Relaxed structures from a DFT study of As on O's site in ZrSiO4 (I41/amd)

They can include metastable forms and reference structures, such as a clean host or a free molecule. Learned potentials proposed many of the starting structures, and made any amorphous part.

A periodic cell (AsO167Si42Zr42, charge +3), relaxed in r2SCAN:
252
Lattice="-13.2452 0 5.988 -6.6226 -13.2452 0 3.3113 3.3113 14.9701" pbc="T T T"
O -4.546 -8.308 0.341
Si -3.299 -4.96 0.74
O -6.669 -10.4 1.131
O -9.91 -12.809 1.823
O -3.315 -6.18 1.815
O -3.277 -3.732 1.809
Zr -3.341 -1.644 2.242
Si -6.617 -4.939 2.251
Si -6.523 -11.237 2.478
O -1.151 -1.558 2.565
O -7.839 -8.274 2.67
O -5.414 -8.308 2.697
O -5.401 -1.646 2.677
O -12.03 -11.592 3.323
O -7.836 -4.951 3.32
O -5.392 -4.928 3.313
O -7.814 -11.516 3.363
O -5.345 -11.148 3.561
Zr -9.95 -11.575 3.747
Zr -9.924 -4.982 3.733
Zr -3.311 -4.942 3.74
Si -6.628 -1.645 3.74
Si -6.641 -8.236 3.77
O -3.259 -2.844 4.141
O -9.937 -9.501 4.168
O -9.94 -7.066 4.167
O -3.329 -7.025 4.164
O -9.895 -2.888 4.15
O -3.274 -0.421 4.157
O -13.271 -9.541 4.813
O -13.258 -7.117 4.808
O -6.617 -7.006 4.815
O -6.625 -2.858 4.817
O -6.622 -0.431 4.817
O -0.044 -0.348 4.826
O -6.714 -9.424 4.885
Si -9.945 -8.283 5.245
Zr -13.24 -5.088 5.193
Zr -6.62 -4.942 5.243
Si -9.933 -1.698 5.247
Si -3.276 -1.638 5.233
Zr -13.249 -11.608 5.252
Zr -6.639 -11.513 5.365
O -17.931 -11.587 5.734
O -15.408 -11.645 5.689
O -11.171 -11.598 5.664
O -8.734 -11.573 5.676
O -11.164 -4.989 5.664
O -8.718 -4.969 5.668
O -4.527 -4.924 5.655
O -2.087 -4.937 5.651
O -15.358 -8.308 6.322
O -11.175 -8.303 6.306
O -8.738 -8.259 6.33
O -4.543 -8.262 6.312
O -11.141 -1.874 6.33
O -8.713 -1.631 6.337
O -4.505 -1.646 6.292
O -2.06 -1.646 6.306
Zr -13.359 -1.955 6.535
Si -9.955 -11.591 6.744
Si -16.629 -11.503 6.701
Zr -13.255 -8.331 6.741
Si -9.94 -5.013 6.729
Si -3.306 -4.94 6.727
Zr -6.568 -1.656 6.719
Zr -6.644 -8.23 6.759
O -13.282 -10.402 7.165
O -6.633 -10.347 7.205
O -13.25 -6.256 7.152
O -6.626 -6.156 7.161
O -13.211 -3.845 7.163
O -6.633 -3.723 7.168
O -6.638 0.419 7.165
O -0.007 0.457 7.192
As -12.212 0.118 7.545
O -10.39 0.384 7.687
O -9.956 -10.376 7.817
O -9.949 -6.211 7.816
O -3.317 -6.161 7.794
O -9.926 -3.797 7.829
O -3.303 -3.723 7.803
O -3.322 0.436 7.811
O -16.553 -10.41 7.861
Si -13.266 -11.614 8.245
Zr -9.95 -8.296 8.237
Zr -3.319 -8.254 8.224
Zr -16.556 -8.246 8.244
Si -13.236 -5.066 8.244
Si -6.625 -4.945 8.24
Zr -9.792 -1.806 8.247
Zr -3.282 -1.645 8.239
Si -6.627 -11.577 8.271
O -5.379 -1.646 8.649
O -14.478 -8.287 8.66
O -12.041 -8.308 8.661
O -7.856 -8.263 8.662
O -5.412 -8.253 8.662
O -7.805 -1.646 8.662
O -1.199 -1.649 8.657
O -11.98 -1.336 8.724
O -14.516 -11.647 9.283
O -12.052 -11.589 9.317
O -14.46 -4.995 9.297
O -12.015 -5.005 9.303
O -7.849 -4.95 9.309
O -5.406 -4.95 9.307
O -1.229 1.661 9.327
O 1.221 1.663 9.321
Si -13.258 -8.29 9.736
Si -6.634 -8.266 9.73
Zr -3.309 -4.94 9.708
Si 0.018 -1.655 9.733
Si -6.574 -1.646 9.742
Zr -3.32 1.656 9.735
Zr -9.926 -5.016 9.754
Si -13.307 -1.56 9.756
Zr -16.516 -11.497 9.889
O -3.31 -7.031 10.126
O -9.949 -2.855 10.137
O -9.882 -0.405 10.108
O -9.945 -9.507 10.16
O -16.493 -9.448 10.19
O -9.947 -7.073 10.162
O -3.3 -2.858 10.151
O -3.304 -0.424 10.157
O -13.211 -2.833 10.726
O -13.276 -9.509 10.808
O -6.637 -9.486 10.803
O -13.249 -7.061 10.8
O -6.646 -7.049 10.807
O -6.61 -2.869 10.801
O -6.603 -0.427 10.806
O 0.019 -0.439 10.806
Si -9.955 -8.292 11.233
Si -3.318 -8.254 11.174
Si -16.555 -8.22 11.249
Zr -13.243 -4.968 11.219
Zr -6.617 -4.96 11.229
Si -9.923 -1.614 11.21
Si -3.304 -1.643 11.229
Zr -0.014 1.655 11.223
Zr -6.595 1.655 11.25
O -11.15 -4.962 11.643
O -8.715 -4.973 11.649
O -4.53 -4.93 11.64
O -2.088 -4.944 11.641
O 2.079 1.694 11.638
O -17.754 -11.614 11.734
O -15.324 -11.561 11.692
O -4.532 1.664 11.656
O -2.097 1.665 11.655
O -11.167 -8.282 12.307
O -8.732 -8.278 12.303
O -15.342 -8.227 12.32
O -4.547 -8.234 12.251
O -11.152 -1.602 12.27
O -8.709 -1.643 12.284
O -4.524 -1.646 12.301
O -2.086 -1.648 12.303
Zr -13.252 -8.272 12.732
Zr -6.674 -8.278 12.702
Si -9.935 -4.965 12.723
Si -3.31 -4.905 12.701
Zr -6.616 -1.657 12.729
Zr 0 -1.668 12.719
Zr -13.225 -1.637 12.742
Si -3.312 1.671 12.727
Si -9.908 1.658 12.789
O -6.648 -10.363 13.14
O -13.243 -6.17 13.133
O -6.625 -3.753 13.145
O -13.236 -3.731 13.119
O -0.021 0.432 13.137
O -13.239 -10.367 13.157
O -6.601 -6.199 13.158
O -6.621 0.439 13.153
O -16.543 -10.356 13.828
O -9.938 -10.358 13.802
O -9.935 -6.184 13.796
O -3.328 -6.14 13.766
O -9.935 -3.741 13.784
O -3.301 -3.72 13.807
O -9.892 0.434 13.839
O -3.313 0.452 13.798
Zr -3.392 -8.16 14.044
Zr -9.943 -8.272 14.23
Si -6.621 -4.969 14.221
Si -13.242 -4.949 14.205
Zr -9.918 -1.662 14.223
Zr -3.306 -1.622 14.219
Si -6.625 1.658 14.228
Si -0.056 1.655 14.195
O -14.469 -8.275 14.648
O -12.027 -8.276 14.648
O -7.825 -8.271 14.642
O -12.013 -1.655 14.639
O -7.834 -1.667 14.641
O -5.394 -1.658 14.646
O -1.209 -1.648 14.644
O -5.362 -8.341 14.666
O -14.461 -4.951 15.28
O -12.027 -4.956 15.283
O -7.839 -4.972 15.295
O -5.395 -4.966 15.291
O 1.184 1.64 15.253
O -7.838 1.658 15.307
O -5.407 1.654 15.302
O -1.238 1.667 15.301
Si -13.249 -8.281 15.712
Si -6.611 -8.281 15.718
Zr -9.939 -4.972 15.708
Zr -3.325 -4.902 15.723
Si -6.617 -1.663 15.715
Zr -9.931 1.657 15.728
Zr -3.331 1.669 15.716
O -16.562 -9.486 16.131
O -9.935 -9.495 16.148
O -9.941 -7.062 16.147
O -9.925 -2.887 16.128
O -3.311 -0.418 16.141
O -3.296 -2.858 16.157
O -9.932 -0.44 16.163
O -13.246 -9.497 16.8
O -13.246 -7.067 16.795
O -6.599 -7.063 16.788
O -13.24 -2.877 16.792
O -6.608 -2.882 16.79
O -6.631 -0.445 16.789
Si -9.939 -8.279 17.22
Zr -13.249 -4.965 17.2
Zr -6.635 -4.967 17.216
Si -9.931 -1.677 17.208
Zr -6.623 1.637 17.21
O -11.168 -4.999 17.635
O -8.721 -4.995 17.639
O -8.713 1.677 17.639
O -4.537 1.677 17.645
O -15.358 -8.255 18.261
O -11.161 -8.293 18.3
O -11.149 -1.717 18.283
O -8.713 -1.702 18.287
Zr -13.238 -8.303 18.663
Si -9.947 -5.021 18.699
Si -9.948 1.683 18.676
O -13.253 -3.773 19.14
O -13.28 -6.236 19.165
O -6.685 2.871 19.184
O -9.976 0.379 19.678
O -9.962 2.869 19.8
Si -13.263 -4.99 20.212
O -12.006 -1.657 20.632

A periodic cell (AsO167Si42Zr42, atomic moments summing to 0.6 μB), relaxed in r2SCAN:
252
Lattice="-13.2452 0 5.988 -6.6226 -13.2452 0 3.3113 3.3113 14.9701" pbc="T T T"
O -4.528 -8.249 0.323
Si -3.308 -4.982 0.742
O -6.63 -10.144 1.212
As -6.606 -12.912 1.3
O -9.834 -12.805 1.822
O -3.304 -6.197 1.819
O -3.318 -3.766 1.819
Zr -3.288 -1.675 2.243
Si -6.622 -4.917 2.255
Si -6.626 -11.146 2.457
O -7.848 -8.206 2.707
O -5.397 -8.208 2.707
O -1.243 -1.873 2.686
O -5.389 -1.641 2.671
O -12.018 -11.605 3.311
O -7.844 -4.937 3.318
O -5.403 -4.942 3.322
O -7.869 -11.239 3.477
O -5.382 -11.23 3.478
Zr -9.931 -4.974 3.735
Zr -3.317 -4.967 3.746
Si -6.614 -1.652 3.735
Zr -9.941 -11.576 3.766
Si -6.622 -8.206 3.773
O -9.916 -2.886 4.149
O -9.975 -9.49 4.177
O -9.949 -7.056 4.176
O -3.304 -7.052 4.176
O -3.342 -2.882 4.175
O -3.277 -0.436 4.157
O 0 -0.418 4.733
O -13.245 -9.546 4.803
O -13.245 -7.124 4.804
O -6.625 -6.994 4.842
O -6.622 -2.865 4.813
O -6.621 -0.438 4.813
O -6.625 -9.403 4.886
Zr -13.257 -11.62 5.245
Si -9.947 -8.275 5.249
Zr -13.246 -5.093 5.203
Si -9.932 -1.673 5.227
Si -3.312 -1.653 5.236
Zr -6.627 -11.548 5.306
Zr -6.626 -4.941 5.253
O -17.776 -11.533 5.624
O -15.345 -11.619 5.68
O -11.167 -11.602 5.669
O -8.729 -11.615 5.705
O -11.163 -4.99 5.66
O -8.721 -4.967 5.663
O -4.535 -4.963 5.668
O -2.093 -4.96 5.666
O -15.336 -8.305 6.307
O -11.165 -8.293 6.322
O -8.728 -8.271 6.322
O -4.523 -8.27 6.32
O -11.158 -1.755 6.288
O -2.094 -1.654 6.309
O -8.722 -1.645 6.31
O -4.534 -1.642 6.307
Zr -13.244 -2.023 6.627
Si -16.586 -11.586 6.733
Zr -13.251 -8.355 6.74
Si -9.94 -4.984 6.734
Si -3.313 -4.964 6.735
Zr -6.627 -1.661 6.737
Si -9.957 -11.601 6.754
Zr -6.627 -8.252 6.752
O -13.247 -3.956 7.14
O -13.251 -10.411 7.166
O -6.63 -10.373 7.177
O -13.248 -6.318 7.177
O -6.627 -6.176 7.174
O -6.631 -3.741 7.168
O -6.626 0.41 7.17
O -0.006 0.427 7.157
O -16.565 -10.37 7.81
O -9.951 -10.378 7.821
O -9.942 -6.201 7.808
O -3.31 -6.185 7.803
O -9.928 -3.77 7.813
O -3.314 -3.746 7.808
O -10.036 0.437 7.808
O -3.34 0.429 7.826
Si -13.253 -11.621 8.245
Zr -16.559 -8.28 8.242
Zr -9.94 -8.287 8.241
Zr -3.307 -8.283 8.222
Si -6.625 -4.96 8.242
Zr -9.953 -1.68 8.232
Zr -3.314 -1.657 8.233
Si -0.005 1.641 8.239
Si -13.247 -5.123 8.263
O -1.222 -1.659 8.649
O -14.469 -8.318 8.666
O -12.026 -8.327 8.673
O -7.845 -8.282 8.661
O -5.404 -8.281 8.66
O -11.999 -1.881 8.677
O -7.854 -1.658 8.658
O -5.41 -1.666 8.657
O -14.479 -11.612 9.304
O -12.035 -11.605 9.316
O -14.467 -5.034 9.318
O -12.025 -5.038 9.318
O -7.843 -4.97 9.312
O -5.402 -4.962 9.306
O -1.224 1.638 9.306
O 1.222 1.641 9.294
Si -13.25 -8.308 9.738
Si -6.624 -8.285 9.732
Zr -9.929 -4.976 9.733
Zr -3.31 -4.965 9.719
Si -13.244 -1.704 9.706
Si -6.631 -1.664 9.727
Si -0.001 -1.667 9.718
Zr -3.315 1.652 9.735
Zr -16.557 -11.578 9.755
O -3.309 -7.061 10.126
O -9.971 -0.442 10.141
O -16.521 -9.491 10.17
O -9.924 -9.506 10.164
O -9.93 -7.067 10.156
O -9.902 -2.89 10.166
O -3.312 -2.871 10.152
O -3.311 -0.435 10.152
O -13.252 -9.521 10.816
O -6.628 -9.509 10.798
O -13.247 -7.083 10.806
O -6.628 -7.064 10.802
O -13.247 -2.883 10.841
O -6.628 -2.881 10.802
O 0.006 -0.45 10.793
O -6.627 -0.443 10.799
Si -16.548 -8.27 11.235
Si -9.928 -8.283 11.231
Si -3.31 -8.289 11.182
Zr -13.246 -4.978 11.241
Zr -6.622 -4.972 11.227
Si -9.936 -1.658 11.221
Si -3.312 -1.651 11.223
Zr -6.618 1.642 11.233
Zr 0.005 1.643 11.217
O -4.529 -4.946 11.637
O -2.089 -4.946 11.636
O -2.086 1.661 11.649
O -17.769 -11.626 11.69
O -15.331 -11.607 11.652
O -11.152 -4.974 11.652
O -8.711 -4.985 11.652
O -4.526 1.657 11.653
O -4.539 -8.278 12.241
O -15.33 -8.273 12.31
O -11.148 -8.282 12.301
O -8.709 -8.278 12.306
O -11.154 -1.658 12.295
O -8.715 -1.643 12.293
O -4.532 -1.638 12.294
O -2.09 -1.644 12.292
Zr -13.238 -8.29 12.727
Zr -6.624 -8.283 12.72
Si -9.931 -4.977 12.719
Si -3.308 -4.919 12.704
Zr -13.247 -1.666 12.707
Zr -6.624 -1.661 12.719
Zr -0.004 -1.669 12.71
Si -9.917 1.638 12.737
Si -3.303 1.669 12.719
O -13.234 -10.379 13.15
O -6.596 -10.38 13.145
O -13.24 -6.193 13.146
O -6.616 -6.186 13.146
O -6.621 -3.749 13.143
O -6.613 0.429 13.146
O -0.012 0.422 13.131
O -13.245 -3.753 13.158
O -16.541 -10.38 13.793
O -9.926 -10.36 13.793
O -9.93 -6.194 13.795
O -3.308 -6.118 13.785
O -9.928 -3.756 13.785
O -3.309 -3.691 13.769
O -9.908 0.422 13.811
O -3.299 0.452 13.793
Zr -3.309 -8.203 14.093
Zr -9.925 -8.278 14.225
Si -13.242 -4.976 14.222
Si -6.619 -4.965 14.22
Zr -9.934 -1.672 14.214
Zr -3.309 -1.615 14.214
Si -6.609 1.647 14.219
Si 0.004 1.638 14.208
O -14.457 -8.286 14.645
O -12.017 -8.284 14.644
O -5.399 -8.227 14.609
O -12.026 -1.667 14.635
O -7.839 -1.674 14.639
O -5.398 -1.651 14.643
O -1.216 -1.656 14.639
O -7.831 -8.301 14.66
O -14.463 -4.982 15.29
O -12.021 -4.978 15.291
O -7.839 -4.974 15.29
O -5.402 -4.936 15.294
O -7.829 1.647 15.286
O -5.39 1.649 15.29
O 1.229 1.56 15.269
O -1.206 1.672 15.291
Si -13.238 -8.287 15.716
Si -6.592 -8.272 15.715
Zr -9.928 -4.98 15.708
Zr -3.309 -4.852 15.698
Si -6.62 -1.663 15.712
Zr -9.925 1.631 15.704
Zr -3.299 1.675 15.716
O -16.555 -9.516 16.117
O -9.934 -9.496 16.143
O -9.931 -7.065 16.145
O -9.933 -2.902 16.123
O -3.31 -2.813 16.142
O -9.932 -0.468 16.137
O -3.303 -0.396 16.147
O -13.233 -9.507 16.786
O -13.233 -7.067 16.788
O -6.614 -7.055 16.79
O -13.252 -2.887 16.779
O -6.615 -2.879 16.79
O -6.627 -0.444 16.782
Si -9.931 -8.281 17.218
Zr -13.242 -4.976 17.209
Zr -6.616 -4.966 17.22
Si -9.934 -1.691 17.201
Zr -6.616 1.646 17.204
O -11.152 -4.998 17.632
O -8.712 -4.99 17.63
O -11.152 1.601 17.597
O -8.707 1.603 17.598
O -4.523 1.664 17.638
O -15.325 -8.278 18.228
O -11.151 -8.29 18.291
O -11.155 -1.722 18.271
O -8.714 -1.719 18.273
Zr -13.241 -8.285 18.706
Si -9.931 -5.023 18.695
Si -9.93 1.615 18.665
O -13.247 -6.19 19.13
O -13.24 -3.756 19.129
O -6.643 2.867 19.136
O -9.932 0.328 19.688
O -9.931 2.827 19.704
Si -13.245 -4.972 20.206
O -12.021 -1.685 20.625

A periodic cell (AsO63Si16Zr16, charge +2, atomic moments summing to 0.7 μB), relaxed in r2SCAN:
96
Lattice="6.6226 -6.6226 5.988 6.6226 6.6226 5.988 -6.6226 -6.6226 5.988" pbc="T T T"
O 1.19 -1.611 2.609
O -1.244 -1.687 2.697
Si 0.014 -1.633 3.737
Zr 3.301 1.637 3.743
O 3.362 -2.932 4.181
O 3.3 -0.473 4.156
O 0.049 -2.857 4.801
O -0.022 -0.39 4.781
Si 3.324 -1.689 5.236
Zr 0 -4.937 5.25
O 2.201 -4.961 5.613
O 4.518 1.634 5.643
O -4.517 -5.032 5.654
O -2.077 -4.956 5.67
O 2.08 1.634 5.676
O 4.752 -5.185 6.011
O 2.101 -1.664 6.3
O 4.546 -1.697 6.31
Zr 6.696 4.708 6.606
Si -3.294 -4.983 6.739
Zr 0.008 -1.635 6.723
Zr 6.636 -1.62 6.727
Si 3.308 1.622 6.728
Si 3.276 -4.968 6.792
O 0.036 -6.157 7.139
O 6.76 -3.692 7.122
O 6.59 2.778 7.141
O 0.03 -3.731 7.153
O 6.596 0.4 7.167
As 5.674 -6.321 7.311
O -3.329 -6.196 7.811
O 3.305 -6.216 7.843
O -3.335 -3.763 7.798
O 3.281 -3.755 7.831
O 3.346 0.411 7.804
O 3.304 2.829 7.818
Zr 3.264 -8.379 8.245
Zr -3.302 -8.279 8.228
Si 0.001 -4.95 8.224
Zr 3.318 -1.657 8.231
Si 6.601 1.595 8.248
Si 6.546 -4.599 8.421
O 1.211 -8.269 8.65
O -1.229 -8.246 8.642
O -1.219 -1.651 8.646
O 1.23 -1.615 8.625
O 5.423 -1.693 8.677
O 7.856 -1.62 8.664
O -1.233 -4.978 9.279
O 1.213 -4.991 9.303
O 7.81 -4.906 9.346
O 7.832 1.642 9.296
O 5.402 1.656 9.323
O 5.359 -4.519 9.51
Si -0.015 -8.26 9.705
Si 0.014 -1.638 9.692
Si 6.647 -1.613 9.748
Zr 3.344 1.629 9.717
Zr 9.885 1.617 9.652
Zr 3.266 -4.942 9.809
O 9.89 -2.895 10.121
O 3.345 -0.433 10.146
O 3.278 -9.521 10.16
O 3.33 -7.064 10.15
O 3.244 -2.863 10.164
O 9.986 -0.439 10.186
O 0.039 -2.915 10.719
O -0.007 -9.489 10.763
O -0.008 -7.063 10.793
O 0.039 -0.439 10.794
O 6.622 -0.381 10.8
O 6.717 -2.805 10.857
Zr 0.137 -11.509 11.095
Si 3.319 -8.283 11.222
Zr -0.036 -5.019 11.182
Si 9.928 -1.7 11.218
Si 3.331 -1.646 11.22
Zr 6.604 -4.918 11.306
O 2.048 -4.978 11.663
O 4.493 -4.997 11.694
O 2.094 -8.27 12.289
O 4.539 -8.304 12.291
O 11.146 -1.847 12.276
O 4.541 -1.66 12.295
O 2.109 -1.644 12.29
O 8.726 -1.64 12.313
Si 3.267 -4.985 12.734
Zr 6.628 -1.621 12.712
O 6.581 -6.176 13.158
O 6.585 -3.725 13.171
O 3.268 -6.199 13.809
O 3.26 -3.758 13.797
Zr 3.32 -8.307 14.213
Si 6.587 -4.959 14.217
O 5.393 -4.956 15.334
O 7.848 -4.958 15.251

A periodic cell (AsO167Si42Zr42, charge +5), relaxed in r2SCAN:
252
Lattice="-13.2452 0 5.988 -6.6226 -13.2452 0 3.3113 3.3113 14.9701" pbc="T T T"
O -4.531 -8.28 0.305
Si -3.302 -5.019 0.736
O -6.554 -10.323 1.245
O -9.697 -12.837 1.73
As -1.275 0.229 1.722
O -3.31 -6.219 1.822
O -3.292 -3.794 1.826
Si -6.618 -4.933 2.24
Zr -3.495 -1.835 2.293
O -5.411 -8.181 2.613
O -7.87 -8.101 2.585
O -5.452 -1.643 2.68
Si -6.497 -10.764 2.767
O -1.288 -1.318 2.761
O -7.858 -11.766 3.052
O -12.02 -11.637 3.302
O -7.829 -4.993 3.323
O -5.403 -4.982 3.321
Si -6.657 -8.165 3.635
Zr -9.935 -4.949 3.737
Zr -10.059 -11.517 3.846
Zr -3.313 -5.042 3.769
Si -6.681 -1.647 3.756
O -6.722 -9.784 4.122
O -3.367 -0.421 4.129
O -9.877 -9.479 4.173
O -3.343 -7.099 4.17
O -9.932 -7.044 4.169
O -9.904 -2.868 4.162
O -3.31 -2.877 4.163
O -13.228 -9.54 4.801
O -13.247 -7.11 4.806
O -6.633 -2.88 4.804
O -6.635 -0.431 4.821
O -6.629 -7.196 4.892
O 0.068 -0.448 4.876
Zr -13.244 -5.074 5.194
Zr -6.631 -4.947 5.237
Si -9.863 -1.648 5.222
Si -3.305 -1.632 5.233
Zr -13.294 -11.604 5.27
Si -9.903 -8.253 5.251
Zr -6.522 -11.729 5.421
O -8.684 -11.595 5.611
O -2.105 -4.982 5.649
O -17.845 -11.658 5.711
O -15.378 -11.58 5.662
O -11.138 -11.553 5.681
O -11.167 -4.951 5.667
O -8.714 -4.971 5.661
O -4.544 -4.984 5.657
O -4.596 -8.355 6.296
O -15.333 -8.313 6.304
O -11.129 -8.285 6.312
O -8.663 -8.307 6.301
O -11.099 -1.67 6.291
O -8.678 -1.656 6.321
O -4.518 -1.645 6.303
O -2.067 -1.624 6.281
Zr -13.078 -1.924 6.603
Si -16.586 -11.616 6.747
Si -9.887 -11.58 6.741
Zr -13.236 -8.322 6.729
Si -9.938 -4.969 6.734
Si -3.32 -4.97 6.732
Zr -6.592 -1.649 6.746
Zr -6.628 -8.178 6.871
O -6.612 -10.358 7.11
O -13.236 -6.239 7.138
O -6.621 -3.73 7.145
O -13.25 -10.389 7.156
O -6.628 -6.148 7.179
O -13.293 -3.81 7.183
O -6.616 0.436 7.158
O 0.028 0.446 7.225
O -16.612 -10.397 7.817
O -9.882 -10.361 7.801
O -9.923 -6.194 7.8
O -3.336 -6.194 7.796
O -9.952 -3.743 7.803
O -3.308 -3.74 7.791
O -9.913 0.406 7.811
O -3.266 0.441 7.792
Si -13.221 -11.598 8.24
Zr -16.535 -8.3 8.213
Zr -9.953 -8.279 8.246
Zr -3.299 -8.278 8.231
Si -13.254 -5.063 8.243
Si -6.627 -4.918 8.248
Zr -3.302 -1.65 8.237
Si -6.605 -11.535 8.269
Zr -9.87 -1.67 8.252
O -12.034 -8.303 8.65
O -12.096 -1.613 8.575
O -14.472 -8.306 8.653
O -7.841 -8.26 8.688
O -5.411 -8.259 8.687
O -7.824 -1.654 8.668
O -1.206 -1.656 8.657
O -5.39 -1.643 8.653
O -18.623 -11.734 9.327
O -14.445 -11.597 9.304
O -11.998 -11.588 9.299
O -14.481 -5.031 9.295
O -12.032 -5.004 9.295
O -7.85 -4.936 9.308
O -5.408 -4.939 9.309
O -1.202 1.709 9.32
O 1.236 1.715 9.326
Zr -16.487 -11.621 9.739
Zr -9.916 -11.582 9.734
Si -13.252 -8.303 9.726
Zr -9.936 -4.978 9.731
Zr -3.314 -4.948 9.713
Si -6.598 -1.644 9.739
Si 0.007 -1.645 9.746
Si -6.627 -8.264 9.765
Si -13.189 -1.628 9.764
O -16.614 -9.532 10.142
O -3.325 -7.04 10.144
O -9.965 -2.872 10.14
O -3.305 -2.859 10.149
O -3.292 -0.42 10.143
O -9.94 -9.494 10.152
O -9.952 -7.06 10.152
O -9.955 -0.451 10.16
O -13.306 -2.896 10.721
O -13.253 -9.512 10.804
O -6.623 -9.482 10.835
O -13.258 -7.078 10.794
O -6.63 -7.044 10.824
O -6.612 -2.862 10.807
O -6.611 -0.424 10.804
O 0.015 -0.416 10.812
Si -16.6 -8.323 11.229
Si -9.955 -8.277 11.225
Si -3.328 -8.258 11.201
Zr -13.247 -5.008 11.217
Zr -6.63 -4.938 11.227
Si -9.943 -1.671 11.239
Si -3.303 -1.636 11.221
Zr -6.589 1.653 11.238
Zr 0.018 1.657 11.256
O -15.318 -11.598 11.647
O -11.164 -4.961 11.643
O -8.721 -4.968 11.648
O -4.539 -4.95 11.642
O -2.091 -4.945 11.635
O -17.748 -11.587 11.694
O -4.505 1.67 11.651
O -2.057 1.675 11.67
O 2.1 1.711 11.691
O -15.376 -8.299 12.294
O -11.167 -8.279 12.304
O -8.727 -8.274 12.297
O -4.526 -8.26 12.316
O -11.173 -1.676 12.301
O -8.72 -1.663 12.299
O -4.522 -1.629 12.296
O -2.084 -1.623 12.299
Zr -13.266 -8.29 12.713
Zr -6.665 -8.269 12.68
Si -9.942 -4.963 12.718
Si -3.313 -4.912 12.688
Zr 0.002 -1.66 12.729
Zr -6.62 -1.646 12.723
Si -3.29 1.683 12.722
Zr -13.242 -1.717 12.781
Si -9.882 1.653 12.752
O -13.251 -10.368 13.149
O -13.254 -6.198 13.134
O -13.256 -3.767 13.124
O -6.627 -3.751 13.141
O -6.617 0.441 13.148
O -6.575 -10.33 13.216
O -6.614 -6.213 13.172
O 0.064 0.455 13.196
O -16.528 -10.37 13.813
O -9.916 -10.349 13.802
O -9.939 -6.184 13.792
O -3.304 -6.134 13.779
O -9.94 -3.748 13.794
O -3.313 -3.707 13.775
O -9.92 0.432 13.812
O -3.298 0.472 13.806
Zr -3.253 -8.149 14.096
Zr -9.977 -8.26 14.213
Si -13.254 -4.984 14.212
Si -6.63 -4.965 14.212
Zr -9.922 -1.661 14.227
Zr -3.311 -1.6 14.2
Si -6.632 1.659 14.218
Si 0.041 1.676 14.259
O -14.473 -8.271 14.638
O -12.034 -8.281 14.643
O -7.822 -8.274 14.639
O -1.21 -1.651 14.644
O -7.838 -1.64 14.639
O -5.395 -1.636 14.644
O -12.024 -1.662 14.654
O -5.278 -8.247 14.806
O -14.472 -4.966 15.28
O -12.034 -4.964 15.282
O -7.843 -4.966 15.295
O -5.407 -4.987 15.279
O -7.842 1.657 15.302
O -5.409 1.671 15.288
O -1.186 1.653 15.336
O 1.276 1.689 15.378
Zr -3.309 -4.84 15.65
Si -13.255 -8.271 15.711
Si -6.638 -8.137 15.676
Zr -9.951 -4.959 15.704
Si -6.621 -1.627 15.708
Zr -9.919 1.661 15.73
Zr -3.358 1.678 15.693
O -16.562 -9.485 16.141
O -9.92 -9.496 16.141
O -9.926 -7.059 16.141
O -9.928 -2.874 16.135
O -3.296 -2.814 16.104
O -9.934 -0.422 16.165
O -3.3 -0.389 16.159
O -13.252 -9.485 16.792
O -13.245 -7.056 16.787
O -13.248 -2.862 16.804
O -6.632 -2.85 16.781
O -6.621 -0.421 16.795
O -6.681 -7.067 16.856
Si -9.949 -8.277 17.206
Zr -13.249 -4.958 17.201
Zr -6.661 -4.893 17.194
Si -9.931 -1.66 17.211
Zr -6.632 1.667 17.206
O -11.159 -4.993 17.629
O -8.713 -4.984 17.638
O -4.556 1.679 17.634
O -8.705 1.721 17.665
O -11.149 -8.278 18.295
O -15.35 -8.245 18.276
O -11.144 -1.678 18.295
O -8.712 -1.688 18.289
Zr -13.225 -8.275 18.684
Si -9.941 -5.011 18.695
Si -9.92 1.713 18.727
O -13.268 -6.205 19.133
O -13.231 -3.753 19.133
O -6.598 2.893 19.143
O -9.884 0.414 19.742
O -9.912 2.882 19.893
Si -13.24 -4.979 20.196
O -12.006 -1.68 20.64
